Relaxed structures from a DFT study of S on O's site in Dy2O3 (Ia-3)

They can include metastable forms and reference structures, such as a clean host or a free molecule. Learned potentials proposed many of the starting structures, and made any amorphous part.

A periodic cell (Dy64O95S, charge +1, atomic moments summing to 0.8 μB), relaxed in r2SCAN:
160
Lattice="-10.5989 -10.5989 0 -10.5989 0 -10.5989 0 -10.5989 -10.5989" pbc="T T T"
O -12.084 -11.966 -20.19
O -14.862 -14.397 -19.837
O -17.271 -16.944 -19.721
Dy -12.954 -10.614 -18.61
Dy -13.602 -15.893 -18.546
Dy -15.913 -13.239 -18.225
Dy -10.573 -7.975 -18.222
O -9.173 -9.582 -17.46
O -17.264 -14.845 -17.399
O -14.552 -11.641 -17.405
O -16.839 -19.758 -17.339
O -14.869 -17.393 -17.267
O -11.712 -12.164 -17.337
O -19.621 -17.244 -17.046
O -14.409 -14.518 -16.961
O -12.121 -9.296 -17.028
Dy -18.339 -18.78 -16.106
Dy -10.624 -10.764 -16.093
Dy -13.256 -18.208 -15.895
Dy -21.124 -15.938 -15.886
Dy -15.874 -15.868 -15.893
Dy -10.604 -15.882 -15.895
Dy -18.54 -13.592 -15.898
Dy -13.287 -12.917 -15.903
O -14.427 -19.835 -14.855
O -17.354 -17.245 -14.881
O -12.1 -14.513 -14.855
O -9.089 -11.897 -14.859
O -14.4 -9.245 -14.85
S -9.964 -8.578 -14.775
O -11.642 -17.385 -14.534
O -16.938 -14.398 -14.521
O -14.854 -12.096 -14.524
O -11.96 -11.641 -14.465
O -6.756 -9.513 -14.47
O -14.52 -16.947 -14.395
O -19.806 -14.866 -14.395
O -9.226 -14.815 -14.397
O -11.621 -6.835 -14.398
Dy -15.902 -18.546 -13.602
Dy -10.606 -13.228 -13.592
Dy -12.901 -15.892 -13.251
Dy -13.564 -10.603 -13.253
Dy -2.99 -10.601 -13.253
Dy -18.197 -15.904 -13.238
Dy -8.28 -10.592 -13.21
Dy -12.929 -5.264 -13.21
Dy -10.596 -18.547 -12.922
Dy -15.887 -13.255 -12.904
Dy -5.307 -13.242 -12.908
Dy -10.69 -7.836 -12.494
O -11.971 -20.151 -12.113
O -9.223 -16.942 -12.115
O -14.518 -14.861 -12.085
O -17.262 -11.653 -12.102
O -6.698 -11.613 -12.128
O -11.637 -14.385 -11.976
O -20.142 -12.107 -11.977
O -9.555 -12.07 -11.971
O -12.015 -9.563 -11.995
O -14.86 -9.113 -11.971
O -4.262 -9.101 -11.986
O -6.343 -6.806 -11.968
O -9.215 -6.256 -11.982
O -11.654 -3.775 -11.956
O -12.094 -17.266 -11.656
O -14.381 -11.98 -11.65
O -17.381 -14.538 -11.64
O -6.801 -14.512 -11.65
O -3.826 -11.959 -11.644
O -9.114 -9.203 -11.621
O -12.184 -6.584 -11.511
Dy -7.949 -18.21 -10.62
Dy -15.878 -15.902 -10.591
Dy -10.595 -15.903 -10.615
Dy -5.311 -15.889 -10.604
Dy -13.243 -13.601 -10.59
Dy -18.532 -12.914 -10.613
Dy -7.96 -12.904 -10.597
Dy -15.891 -10.62 -10.615
Dy -10.618 -10.629 -10.552
Dy -5.311 -10.578 -10.606
Dy -2.645 -8.285 -10.618
Dy -7.924 -7.573 -10.552
Dy -13.264 -2.967 -10.595
Dy -13.308 -8.318 -10.539
Dy -10.594 -5.216 -10.526
O -9.114 -14.51 -9.574
O -17.38 -9.231 -9.584
O -12.098 -11.986 -9.526
O -6.798 -9.217 -9.544
O -14.426 -6.663 -9.545
O -3.791 -6.681 -9.539
O -9.081 -3.914 -9.525
O -9.555 -17.397 -9.253
O -1.047 -9.101 -9.251
O -14.83 -14.43 -9.211
O -16.917 -12.128 -9.241
O -6.354 -12.086 -9.247
O -11.645 -9.102 -9.203
O -9.567 -6.78 -9.202
O -11.958 -14.875 -9.095
O -9.231 -11.656 -9.086
O -14.526 -9.572 -9.095
O -3.945 -9.55 -9.13
O -6.659 -6.338 -9.079
O -11.988 -4.217 -9.076
O -9.213 -1.047 -9.12
Dy -10.603 -13.267 -8.271
Dy -5.288 -7.951 -8.274
Dy -15.883 -7.942 -8.326
Dy -10.586 -2.646 -8.316
Dy -8.271 -15.867 -7.996
Dy -18.165 -10.63 -7.99
Dy -12.908 -10.61 -7.92
Dy -7.613 -10.593 -7.942
Dy -8.28 -5.295 -7.917
Dy -2.954 -5.328 -7.931
Dy -10.606 -7.942 -7.587
Dy -5.279 -2.678 -7.604
O -14.515 -11.673 -6.778
O -9.229 -9.549 -6.789
O -11.984 -6.332 -6.789
O -6.659 -4.266 -6.77
O -9.558 -14.421 -6.655
O -11.642 -12.104 -6.658
O -6.347 -9.101 -6.666
O -1.332 -6.388 -6.738
O -9.546 -3.77 -6.662
O -4.214 -6.833 -6.647
O -6.805 -11.97 -6.351
O -6.783 -1.391 -6.356
O -12.101 -9.23 -6.327
O -9.106 -6.658 -6.326
O -3.783 -3.954 -6.341
Dy -13.23 -12.937 -5.29
Dy -10.597 -10.603 -5.29
Dy -5.31 -10.603 -5.296
Dy -7.95 -8.286 -5.291
Dy -2.622 -7.67 -5.295
Dy -5.273 -5.316 -5.288
Dy -7.929 -2.986 -5.292
Dy -5.291 -0.041 -5.3
O -9.102 -11.979 -4.256
O -6.778 -6.671 -4.254
O -1.47 -3.982 -4.256
O -9.552 -9.11 -3.929
O -6.328 -3.806 -3.925
O -4.248 -1.513 -3.924
O -11.971 -11.669 -3.795
O -6.671 -9.55 -3.8
O -3.88 -6.365 -3.8
Dy -10.587 -13.259 -2.991
Dy -5.292 -7.955 -2.992
Dy -8.286 -10.605 -2.655
Dy -7.608 -5.299 -2.659
O -3.935 -4.237 -1.51
O -6.335 -6.783 -1.383
O -9.1 -9.227 -1.061
Dy -10.589 -10.594 -0.019

A periodic cell (Dy64O95S, charge +3, atomic moments summing to 0.8 μB), relaxed in r2SCAN:
160
Lattice="-10.5989 -10.5989 0 -10.5989 0 -10.5989 0 -10.5989 -10.5989" pbc="T T T"
O -12.091 -11.975 -20.177
O -14.852 -14.401 -19.848
O -17.253 -16.936 -19.73
Dy -13.588 -15.897 -18.551
Dy -12.973 -10.642 -18.627
Dy -15.902 -13.244 -18.234
Dy -10.597 -7.943 -18.206
O -17.256 -14.836 -17.4
O -14.545 -11.655 -17.402
O -16.856 -19.711 -17.319
O -14.873 -17.384 -17.275
O -11.701 -12.166 -17.312
O -9.202 -9.505 -17.201
O -19.594 -17.177 -17.031
O -14.401 -14.524 -16.964
O -12.189 -9.322 -17.019
Dy -18.29 -18.769 -16.067
Dy -10.688 -10.816 -16.046
Dy -13.256 -18.207 -15.901
Dy -15.866 -15.857 -15.892
Dy -10.613 -15.89 -15.898
Dy -18.513 -13.562 -15.9
Dy -13.313 -12.938 -15.889
S -10.471 -8.075 -15.266
O -17.352 -17.224 -14.857
O -9.12 -11.878 -14.853
O -14.418 -9.237 -14.87
O -14.442 -19.828 -14.845
O -12.107 -14.513 -14.843
O -11.649 -17.387 -14.533
O -16.944 -14.381 -14.52
O -14.863 -12.093 -14.521
O -6.815 -9.478 -14.463
O -11.502 -7.01 -14.521
O -14.524 -16.945 -14.395
O -19.835 -14.875 -14.441
O -9.229 -14.813 -14.399
O -11.971 -11.632 -14.436
Dy -15.892 -18.526 -13.58
Dy -10.616 -13.259 -13.573
Dy -13.604 -10.602 -13.253
Dy -18.201 -15.872 -13.25
Dy -12.911 -15.899 -13.246
Dy -8.199 -10.697 -13.188
Dy -2.983 -10.597 -13.249
Dy -12.949 -5.244 -13.204
Dy -10.601 -18.544 -12.921
Dy -5.285 -13.261 -12.917
Dy -15.903 -13.239 -12.895
Dy -10.625 -7.917 -12.576
O -11.974 -20.147 -12.095
O -9.229 -16.94 -12.098
O -14.53 -14.846 -12.092
O -6.652 -11.657 -12.118
O -17.275 -11.637 -12.083
O -11.978 -9.572 -12.059
O -9.223 -6.308 -12.052
O -11.645 -14.393 -11.962
O -20.156 -12.101 -11.958
O -9.527 -12.107 -11.97
O -14.853 -9.106 -11.978
O -4.264 -9.1 -11.977
O -6.35 -6.776 -11.976
O -11.654 -3.801 -11.973
O -6.778 -14.527 -11.651
O -3.808 -11.971 -11.65
O -9.078 -9.235 -11.744
O -12.097 -17.267 -11.647
O -17.406 -14.511 -11.638
O -14.4 -11.966 -11.642
O -12.114 -6.65 -11.633
Dy -7.95 -18.212 -10.617
Dy -15.896 -15.882 -10.603
Dy -10.61 -15.909 -10.607
Dy -13.26 -13.591 -10.601
Dy -18.541 -12.891 -10.597
Dy -7.937 -12.929 -10.588
Dy -15.907 -10.6 -10.606
Dy -10.605 -10.648 -10.574
Dy -5.288 -10.594 -10.6
Dy -13.285 -8.319 -10.568
Dy -2.651 -8.276 -10.612
Dy -7.912 -7.582 -10.581
Dy -10.583 -5.242 -10.558
Dy -13.253 -2.978 -10.597
O -9.109 -14.516 -9.581
O -12.091 -11.97 -9.56
O -6.809 -9.229 -9.577
O -14.389 -6.668 -9.569
O -3.811 -6.667 -9.555
O -17.397 -9.222 -9.546
O -9.098 -3.911 -9.542
O -9.548 -17.399 -9.217
O -14.857 -14.398 -9.22
O -16.953 -12.075 -9.206
O -6.346 -12.091 -9.245
O -11.625 -9.109 -9.24
O -1.049 -9.097 -9.212
O -9.561 -6.793 -9.238
O -11.969 -14.859 -9.09
O -9.223 -11.646 -9.114
O -14.515 -9.56 -9.11
O -3.946 -9.55 -9.125
O -6.684 -6.337 -9.11
O -11.973 -4.244 -9.106
O -9.241 -1.009 -9.063
Dy -10.609 -13.231 -8.312
Dy -5.325 -7.95 -8.317
Dy -15.864 -7.932 -8.335
Dy -10.59 -2.667 -8.315
Dy -8.232 -15.843 -8.027
Dy -18.195 -10.611 -7.957
Dy -7.615 -10.592 -7.951
Dy -2.997 -5.287 -7.969
Dy -12.904 -10.6 -7.936
Dy -8.289 -5.296 -7.931
Dy -10.601 -7.947 -7.602
Dy -5.298 -2.651 -7.606
O -14.526 -11.646 -6.778
O -9.229 -9.552 -6.795
O -1.375 -6.375 -6.754
O -11.979 -6.341 -6.794
O -6.677 -4.244 -6.778
O -9.531 -14.354 -6.703
O -11.649 -12.111 -6.673
O -6.343 -9.099 -6.681
O -4.295 -6.796 -6.696
O -9.554 -3.774 -6.666
O -6.801 -11.963 -6.363
O -12.101 -9.232 -6.343
O -9.107 -6.658 -6.341
O -3.8 -3.933 -6.347
O -6.799 -1.361 -6.339
Dy -10.547 -15.748 -5.431
Dy -2.798 -7.658 -5.412
Dy -13.245 -12.917 -5.302
Dy -10.592 -10.601 -5.298
Dy -5.326 -10.608 -5.306
Dy -7.952 -8.284 -5.301
Dy -5.31 -5.277 -5.297
Dy -7.948 -2.981 -5.299
Dy -5.279 -0.033 -5.295
O -6.773 -6.662 -4.254
O -1.488 -3.999 -4.263
O -9.1 -11.978 -4.245
O -9.555 -9.105 -3.933
O -6.342 -3.795 -3.93
O -4.256 -1.502 -3.929
O -11.972 -11.675 -3.801
O -6.673 -9.546 -3.803
O -3.838 -6.378 -3.846
Dy -10.585 -13.243 -2.985
Dy -5.306 -7.955 -2.994
Dy -8.29 -10.592 -2.652
Dy -7.615 -5.297 -2.652
O -3.914 -4.26 -1.524
O -6.339 -6.793 -1.384
O -9.105 -9.224 -1.05
Dy -10.595 -10.581 -0.013
Dy -5.299 -5.304 -0.012

A periodic cell (Dy64O95S, charge +6), relaxed in r2SCAN:
160
Lattice="-10.5989 -10.5989 0 -10.5989 0 -10.5989 0 -10.5989 -10.5989" pbc="T T T"
O -12.131 -11.97 -20.127
O -14.879 -14.421 -19.836
O -17.271 -16.939 -19.714
Dy -12.961 -10.595 -18.584
Dy -13.609 -15.899 -18.548
Dy -15.91 -13.279 -18.199
Dy -10.604 -7.929 -18.203
O -17.272 -14.86 -17.385
O -14.543 -11.669 -17.394
O -16.876 -19.692 -17.307
O -14.881 -17.377 -17.265
O -9.157 -9.512 -17.252
O -11.685 -12.167 -17.236
O -19.69 -17.259 -16.955
O -14.4 -14.532 -16.944
O -12.024 -9.317 -16.882
Dy -10.524 -10.758 -16.21
Dy -18.322 -18.742 -16.093
Dy -13.373 -12.973 -15.973
Dy -13.279 -18.218 -15.894
Dy -15.901 -15.876 -15.883
Dy -18.569 -13.577 -15.891
O -14.46 -9.232 -14.895
O -14.469 -19.82 -14.837
O -17.375 -17.225 -14.849
O -12.085 -14.442 -14.84
O -9.173 -11.919 -14.735
O -11.525 -6.882 -14.564
O -11.672 -17.363 -14.539
O -16.94 -14.372 -14.52
O -14.848 -12.113 -14.538
O -6.836 -9.456 -14.457
O -14.535 -16.93 -14.38
O -19.839 -14.865 -14.41
O -9.196 -14.935 -14.439
O -11.912 -11.397 -14.162
Dy -10.569 -13.55 -13.652
Dy -15.892 -18.497 -13.568
S -10.968 -10.557 -13.28
Dy -12.934 -5.272 -13.268
Dy -12.933 -15.931 -13.223
Dy -18.184 -15.83 -13.249
Dy -13.971 -10.596 -13.249
Dy -8.091 -10.616 -13.24
Dy -3.001 -10.6 -13.25
Dy -10.614 -18.552 -12.92
Dy -15.937 -13.275 -12.865
Dy -5.285 -13.301 -12.929
Dy -10.55 -7.645 -12.828
O -11.912 -9.743 -12.381
O -10.369 -11.583 -12.323
O -11.999 -20.145 -12.085
O -9.24 -16.937 -12.092
O -14.494 -14.824 -12.07
O -17.277 -11.627 -12.08
O -9.203 -6.237 -12.056
O -11.563 -14.398 -11.96
O -6.814 -11.742 -12.046
O -14.853 -9.082 -11.962
O -4.299 -9.108 -11.967
O -6.348 -6.754 -11.971
O -11.674 -3.835 -11.959
O -20.174 -12.102 -11.948
O -9.158 -9.208 -11.848
O -3.861 -11.98 -11.66
O -12.066 -6.751 -11.665
O -12.12 -17.264 -11.642
O -6.777 -14.567 -11.65
O -17.39 -14.499 -11.62
O -14.453 -11.963 -11.604
Dy -7.971 -18.223 -10.61
Dy -15.876 -15.874 -10.582
Dy -10.607 -15.95 -10.571
Dy -13.232 -13.561 -10.59
Dy -18.573 -12.896 -10.595
Dy -5.272 -10.579 -10.582
Dy -0.023 -10.587 -10.604
Dy -2.66 -8.281 -10.601
Dy -7.901 -7.56 -10.584
Dy -13.276 -2.98 -10.599
Dy -15.963 -10.61 -10.54
Dy -13.369 -8.226 -10.528
Dy -10.608 -5.24 -10.534
Dy -7.747 -13.049 -10.42
Dy -10.499 -10.456 -10.266
O -9.099 -14.54 -9.552
O -12.017 -11.877 -9.585
O -6.847 -9.245 -9.603
O -14.395 -6.664 -9.56
O -17.416 -9.222 -9.529
O -3.815 -6.664 -9.548
O -9.125 -3.919 -9.535
O -11.698 -9.017 -9.266
O -9.553 -17.412 -9.21
O -14.832 -14.37 -9.225
O -16.974 -12.088 -9.198
O -6.29 -12.112 -9.2
O -9.151 -11.692 -9.208
O -1.079 -9.101 -9.191
O -9.563 -6.819 -9.245
O -11.97 -14.819 -9.1
O -3.963 -9.562 -9.102
O -14.542 -9.529 -9.108
O -6.683 -6.339 -9.113
O -11.999 -4.254 -9.095
O -9.262 -1.016 -9.036
Dy -10.609 -13.272 -8.286
Dy -15.904 -7.92 -8.306
Dy -5.303 -7.927 -8.294
Dy -10.612 -2.674 -8.311
Dy -8.278 -15.898 -7.954
Dy -18.192 -10.621 -7.962
Dy -2.984 -5.298 -7.952
Dy -12.957 -10.598 -7.914
Dy -7.591 -10.579 -7.93
Dy -8.29 -5.299 -7.949
Dy -10.618 -7.923 -7.589
Dy -5.3 -2.67 -7.609
O -9.263 -9.579 -6.863
O -14.554 -11.64 -6.793
O -1.372 -6.38 -6.805
O -12.001 -6.341 -6.799
O -6.685 -4.256 -6.786
O -9.555 -14.397 -6.687
O -11.677 -12.1 -6.696
O -6.373 -9.106 -6.701
O -4.244 -6.82 -6.681
O -9.565 -3.781 -6.658
O -6.815 -11.978 -6.368
O -12.129 -9.226 -6.365
O -9.128 -6.675 -6.362
O -3.815 -3.935 -6.354
O -6.833 -1.359 -6.307
Dy -5.366 -10.587 -5.359
Dy -10.61 -5.353 -5.36
Dy -10.597 -15.863 -5.332
Dy -13.255 -12.926 -5.296
Dy -15.871 -10.627 -5.321
Dy -10.623 -10.611 -5.294
Dy -7.977 -8.299 -5.305
Dy -2.648 -7.634 -5.319
Dy -5.281 -5.316 -5.317
Dy -7.907 -3.027 -5.325
O -9.131 -11.974 -4.251
O -6.793 -6.693 -4.28
O -1.518 -3.96 -4.256
O -9.573 -9.099 -3.951
O -6.351 -3.833 -3.929
O -4.295 -1.494 -3.932
O -11.997 -11.661 -3.809
O -6.681 -9.568 -3.821
O -3.889 -6.372 -3.83
Dy -10.611 -13.251 -2.979
Dy -5.341 -7.919 -3.035
Dy -8.312 -10.6 -2.652
Dy -7.589 -5.362 -2.652
O -3.93 -4.275 -1.522
O -6.343 -6.823 -1.38
O -9.131 -9.228 -1.051
Dy -5.307 -5.322 -0.015

A periodic cell (Dy64O95S, charge +5, atomic moments summing to 0.8 μB), relaxed in r2SCAN:
160
Lattice="-10.5989 -10.5989 0 -10.5989 0 -10.5989 0 -10.5989 -10.5989" pbc="T T T"
O -12.116 -11.969 -20.129
O -14.863 -14.413 -19.828
O -17.263 -16.938 -19.701
Dy -12.965 -10.598 -18.588
Dy -13.597 -15.896 -18.544
Dy -15.936 -13.264 -18.228
Dy -10.602 -7.921 -18.209
O -17.27 -14.857 -17.384
O -14.551 -11.67 -17.402
O -16.875 -19.69 -17.301
O -14.873 -17.373 -17.268
O -11.7 -12.177 -17.262
O -9.156 -9.503 -17.292
O -19.69 -17.264 -16.945
O -14.404 -14.526 -16.947
O -12.03 -9.316 -16.892
Dy -10.516 -10.764 -16.259
Dy -18.33 -18.772 -16.071
Dy -13.357 -12.985 -15.965
Dy -13.271 -18.212 -15.897
Dy -15.896 -15.878 -15.882
Dy -18.561 -13.579 -15.893
O -17.376 -17.234 -14.854
O -14.446 -9.235 -14.88
O -14.461 -19.819 -14.84
O -12.067 -14.409 -14.809
O -9.192 -11.879 -14.791
O -11.539 -6.866 -14.554
O -11.666 -17.357 -14.536
O -16.939 -14.374 -14.517
O -14.836 -12.117 -14.532
O -6.849 -9.482 -14.453
O -14.538 -16.939 -14.383
O -19.836 -14.861 -14.403
O -9.199 -14.88 -14.405
O -11.883 -11.426 -14.184
Dy -15.9 -18.521 -13.568
Dy -10.508 -13.459 -13.527
S -10.928 -10.445 -13.419
Dy -18.181 -15.839 -13.253
Dy -12.93 -5.271 -13.261
Dy -12.923 -15.908 -13.231
Dy -8.117 -10.71 -13.173
Dy -13.939 -10.609 -13.246
Dy -2.993 -10.596 -13.243
Dy -10.61 -18.542 -12.917
Dy -15.932 -13.278 -12.866
Dy -5.259 -13.29 -12.919
Dy -10.546 -7.63 -12.826
O -11.882 -9.752 -12.39
O -11.986 -20.14 -12.085
O -9.233 -16.932 -12.088
O -14.522 -14.842 -12.073
O -6.645 -11.701 -12.073
O -17.266 -11.622 -12.08
O -9.199 -6.229 -12.053
O -14.818 -9.088 -11.96
O -4.286 -9.107 -11.962
O -6.359 -6.767 -11.972
O -11.66 -3.833 -11.959
O -11.623 -14.424 -11.947
O -20.165 -12.096 -11.945
O -9.547 -12.127 -11.909
O -9.178 -9.205 -11.889
O -12.061 -6.741 -11.655
O -12.115 -17.268 -11.644
O -17.396 -14.499 -11.626
O -6.784 -14.541 -11.642
O -14.444 -11.973 -11.609
O -3.804 -11.98 -11.648
Dy -7.96 -18.213 -10.603
Dy -10.612 -15.94 -10.568
Dy -5.315 -15.895 -10.6
Dy -13.245 -13.594 -10.583
Dy -18.564 -12.894 -10.593
Dy -5.267 -10.606 -10.579
Dy -0.02 -10.58 -10.6
Dy -2.662 -8.278 -10.601
Dy -7.912 -7.576 -10.587
Dy -5.292 -5.289 -10.583
Dy -13.26 -2.986 -10.594
Dy -7.894 -12.985 -10.533
Dy -15.941 -10.608 -10.545
Dy -13.326 -8.239 -10.513
Dy -10.595 -5.236 -10.534
Dy -10.48 -10.634 -10.394
O -12.045 -11.937 -9.593
O -6.848 -9.246 -9.604
O -14.381 -6.669 -9.559
O -9.108 -14.538 -9.543
O -17.396 -9.223 -9.538
O -3.824 -6.668 -9.546
O -9.113 -3.915 -9.535
O -11.635 -9.087 -9.316
O -9.549 -17.411 -9.21
O -14.851 -14.392 -9.217
O -16.959 -12.082 -9.205
O -6.354 -12.11 -9.227
O -1.075 -9.1 -9.193
O -9.556 -6.803 -9.243
O -11.982 -14.848 -9.087
O -9.205 -11.675 -9.067
O -3.957 -9.554 -9.09
O -14.522 -9.529 -9.107
O -6.695 -6.354 -9.114
O -11.982 -4.257 -9.093
O -9.255 -1.012 -9.032
Dy -10.614 -13.288 -8.261
Dy -15.892 -7.921 -8.305
Dy -5.309 -7.937 -8.288
Dy -10.604 -2.676 -8.316
Dy -8.278 -15.89 -7.955
Dy -18.18 -10.615 -7.967
Dy -12.925 -10.605 -7.935
Dy -7.605 -10.585 -7.93
Dy -8.291 -5.301 -7.936
Dy -2.996 -5.309 -7.944
Dy -10.607 -7.935 -7.606
Dy -5.296 -2.667 -7.604
O -14.546 -11.635 -6.797
O -9.244 -9.547 -6.819
O -1.376 -6.381 -6.792
O -11.986 -6.334 -6.794
O -6.686 -4.251 -6.774
O -9.553 -14.405 -6.67
O -11.673 -12.099 -6.685
O -6.363 -9.105 -6.684
O -4.246 -6.824 -6.668
O -9.556 -3.769 -6.655
O -6.811 -11.97 -6.356
O -12.118 -9.222 -6.379
O -9.129 -6.661 -6.345
O -3.812 -3.933 -6.346
O -6.827 -1.359 -6.314
Dy -5.354 -10.588 -5.354
Dy -10.593 -15.867 -5.324
Dy -13.251 -12.916 -5.294
Dy -10.611 -10.603 -5.298
Dy -7.972 -8.289 -5.295
Dy -2.645 -7.637 -5.312
Dy -10.617 -5.311 -5.328
Dy -5.284 -5.31 -5.307
Dy -7.913 -3.014 -5.314
Dy -5.274 -0.026 -5.303
O -6.784 -6.681 -4.257
O -9.12 -11.972 -4.245
O -1.514 -3.953 -4.248
O -9.567 -9.101 -3.935
O -6.343 -3.815 -3.926
O -4.274 -1.493 -3.931
O -11.985 -11.653 -3.807
O -6.666 -9.562 -3.804
O -3.885 -6.37 -3.826
Dy -10.607 -13.243 -2.975
Dy -5.33 -7.915 -3.018
Dy -8.305 -10.593 -2.646
Dy -7.589 -5.332 -2.64
O -3.917 -4.283 -1.504
O -6.335 -6.81 -1.373
O -9.121 -9.22 -1.042

A periodic cell (Dy32O47S, charge +4), relaxed in r2SCAN:
80
Lattice="0 0 -10.5989 0 10.5989 0 10.5989 0 0" pbc="T T T"
Dy 2.698 2.986 -10.564
Dy 7.938 7.603 -10.569
Dy 2.693 8.271 -10.582
Dy 0.013 10.55 -10.595
Dy 5.312 10.574 -10.592
Dy 10.592 5.328 -10.533
O 3.803 1.356 -9.552
O 6.815 3.909 -9.574
O 1.539 6.672 -9.557
O 9.149 9.19 -9.589
O 9.561 1.468 -9.259
O 6.339 6.767 -9.221
O 4.252 9.101 -9.201
O 6.677 1.021 -9.142
O 3.944 4.254 -9.113
O 9.239 6.328 -9.056
O 1.377 9.58 -9.065
O 1.093 3.808 -9.043
Dy 5.338 2.635 -8.351
Dy 0.01 7.944 -8.339
Dy 2.383 5.393 -8.06
Dy 7.599 5.286 -7.965
Dy 8.197 10.497 -8.029
Dy 3.016 10.57 -7.952
Dy 10.48 2.557 -7.645
Dy 5.29 7.907 -7.611
O 6.654 9.486 -6.789
O 4.4 1.434 -6.719
O 6.304 3.782 -6.682
O 9.229 4.208 -6.738
O 3.928 6.311 -6.748
O 1.093 6.753 -6.712
O 9.548 8.96 -6.678
O 1.409 1.165 -6.609
O 8.948 1.207 -6.466
O 6.822 6.64 -6.345
O 3.791 9.208 -6.337
O 1.193 3.734 -5.561
Dy 10.496 10.413 -5.46
Dy 3.025 2.278 -5.369
Dy 7.808 2.88 -5.413
Dy 10.441 5.629 -5.393
Dy 5.352 5.332 -5.26
Dy 2.673 7.616 -5.269
Dy 7.88 8.263 -5.278
Dy 5.337 10.496 -5.294
S 0.231 2.695 -4.792
O 3.881 3.935 -4.267
O 6.755 1.327 -4.247
O 9.021 6.669 -4.16
O 1.474 9.329 -4.247
O 9.786 3.639 -3.967
O 4.235 6.788 -3.906
O 6.343 9.069 -3.901
O 3.85 1.061 -3.825
O 6.8 4.182 -3.813
O 1.298 6.381 -3.826
O 9.239 9.572 -3.84
Dy 5.347 2.652 -2.95
Dy 10.59 7.98 -2.924
Dy 2.967 5.302 -2.646
Dy 2.412 10.478 -2.572
Dy 7.611 10.574 -2.636
Dy 8.236 5.337 -2.55
Dy 5.312 7.914 -2.292
Dy 0.005 2.686 -2.009
O 9.249 1.032 -1.491
O 6.682 6.322 -1.49
O 3.952 9.517 -1.49
O 6.347 1.465 -1.374
O 4.241 3.794 -1.379
O 1.38 4.271 -1.382
O 9.561 6.784 -1.321
O 1.092 9.079 -1.344
O 1.532 1.361 -1.148
O 9.124 3.925 -1.024
O 3.803 6.65 -1.043
O 6.802 9.204 -1.032
Dy 7.918 2.274 -0.003
Dy 5.301 5.283 -0.009
